NiPtAl4 (Pmmn)

NiPtAl4 was derived from PtAl2 (Fm-3m) by making a 2 + 2 superlattice of Pt and Ni (110) planes.

VASP relaxed the cell in r2SCAN, with PBE PAW potentials (Al, Ni, Pt), a 450 eV cutoff, Gaussian smearing of 0.1 eV. That geometry also served for the hybrid HSEsol (VASP). A copy was also relaxed with PBEsol (VASP).

Computing times, on virtual CPUs of a shared Intel Xeon server
Method | k-points | One run
r2SCAN (VASP) | 7×5×4 | not given
PBEsol (VASP) | 7×5×4 | not given
SCAN (GPAW) | 7×5×4 | 8.6 min on 6 CPUs
SCAN+rVV10 (VASP) | 7×5×4 | not given
HSEsol (VASP) | 8×6×4 | not given
One run is the wall time to compute the 12-atom cell from scratch, at fixed geometry with those k-points, plus any analysis of its bands, orbitals and charges, which differs between methods. HSEsol (VASP) takes its exact exchange from every second k-point along each axis.

r2SCAN: This metal's shear constants change too much with the k-mesh or smearing to give. The properties listed below are for a state with no moment on Ni. HSEsol tends to make a metal's bands too wide and its moments too large, so a GGA is often nearer to measurement. HSEsol is HSE06's screened hybrid on PBEsol in place of PBE. The density of states is a broadened average over interpolated bands, and can be 20% or more from the value at the Fermi level itself.

The crystal is orthorhombic (Pmmn). Its primitive cell in POSCAR format:
NiPtAl4
1.0
4.0759 0 0
0 5.7782 0
0 0 8.1628
Al Ni Pt
8 2 2
Direct
0.5 0.2416 0.0086
0.5 0.26 0.49
0 0.7416 0.2414
0 0.76 0.76
0.5 0.7584 0.0086
0.5 0.74 0.49
0 0.2584 0.2414
0 0.24 0.76
0 0 0.0036
0.5 0.5 0.2464
0 0 0.4975
0.5 0.5 0.7525

At 0 K, PBEsol finds no imaginary vibration at the zone centre.

Property | Method and value
Formation energy (eV/atom) | r2SCAN gives −0.714, PBEsol gives −0.655
Volume per atom (Å³) | r2SCAN gives 16.02, PBEsol gives 15.99
Bulk modulus (GPa) | r2SCAN gives 132, PBEsol gives 129
Density of states within 0.4 eV of E_F (states/eV per atom) | r2SCAN gives 0.40, HSEsol gives 0.33, PBEsol gives 0.41

It has no band gap in r2SCAN. It has none in HSEsol either. The force field EAM has no result, as its cell changes shape by over a third as it relaxes.